Relaxed structures: Ti3Ir

Biaxial strain was applied to Ti3Ir in the (111) plane. Positive strain is tensile. The atoms and the rest of the lattice relaxed, so that the only stress is the imposed one.

Ti3Ir (Pm-3n), relaxed in LAK (VASP):
{"group": "Pm-3n", "cell": {"a": 5.048}, "sites": [["Ir", "2a", 0, 0, 0], ["Ti", "6c", 0, 0.5, 0.25]]}

Ti3Ir (Pm-3n), -1% biaxial strain in the (111) plane, relaxed in r2SCAN (VASP):
{"group": "R-3c", "cell": {"a": 7.0, "c": 8.839}, "sites": [["Ir", "6b", 0, 0, 0], ["Ti", "18e", 0, 0.2585, 0.25]]}

Ti3Ir (Pm-3n), -1% biaxial strain in the (111) plane, relaxed in PBE (VASP):
{"group": "R-3c", "cell": {"a": 7.016, "c": 8.858}, "sites": [["Ir", "6b", 0, 0, 0], ["Ti", "18e", 0, 0.2582, 0.25]]}

Ti3Ir (Pm-3n), -2% biaxial strain in the (111) plane, relaxed in r2SCAN (VASP):
{"group": "R-3c", "cell": {"a": 6.929, "c": 8.944}, "sites": [["Ir", "6b", 0, 0, 0], ["Ti", "18e", 0, 0.2603, 0.25]]}

Ti3Ir (Pm-3n), -2% biaxial strain in the (111) plane, relaxed in PBE (VASP):
{"group": "R-3c", "cell": {"a": 6.946, "c": 8.964}, "sites": [["Ir", "6b", 0, 0, 0], ["Ti", "18e", 0, 0.2599, 0.25]]}

Ti3Ir (Pm-3n), -3% biaxial strain in the (111) plane, relaxed in r2SCAN (VASP):
{"group": "R-3c", "cell": {"a": 6.859, "c": 9.04}, "sites": [["Ir", "6b", 0, 0, 0], ["Ti", "18e", 0, 0.2611, 0.25]]}

Ti3Ir (Pm-3n), -3% biaxial strain in the (111) plane, relaxed in PBE (VASP):
{"group": "R-3c", "cell": {"a": 6.875, "c": 9.06}, "sites": [["Ir", "6b", 0, 0, 0], ["Ti", "18e", 0, 0.2605, 0.25]]}

Ti3Ir (Pm-3n), -3% biaxial strain in the (111) plane, relaxed in PBEsol (GPAW):
{"group": "R-3c", "cell": {"a": 6.8, "c": 8.949}, "sites": [["Ir", "6b", 0, 0, 0], ["Ti", "18e", 0, 0.259, 0.25]]}

Ti3Ir (Pm-3n), -3% biaxial strain in the (111) plane, relaxed in LAK (VASP):
{"group": "R-3c", "cell": {"a": 6.924, "c": 9.121}, "sites": [["Ir", "6b", 0, 0, 0], ["Ti", "18e", 0, 0.2604, 0.25]]}

Ti3Ir (Pm-3n), -3% biaxial strain in the (111) plane, other dimensions held, relaxed in r2SCAN (VASP):
{"group": "R-3c", "cell": {"a": 6.859, "c": 8.66}, "sites": [["Ir", "6b", 0, 0, 0], ["Ti", "18e", 0, 0.2561, 0.25]]}

Ti3Ir (Pm-3n), -3% biaxial strain in the (111) plane, other dimensions held, relaxed in PBE (VASP):
{"group": "R-3c", "cell": {"a": 6.875, "c": 8.68}, "sites": [["Ir", "6b", 0, 0, 0], ["Ti", "18e", 0, 0.2558, 0.25]]}
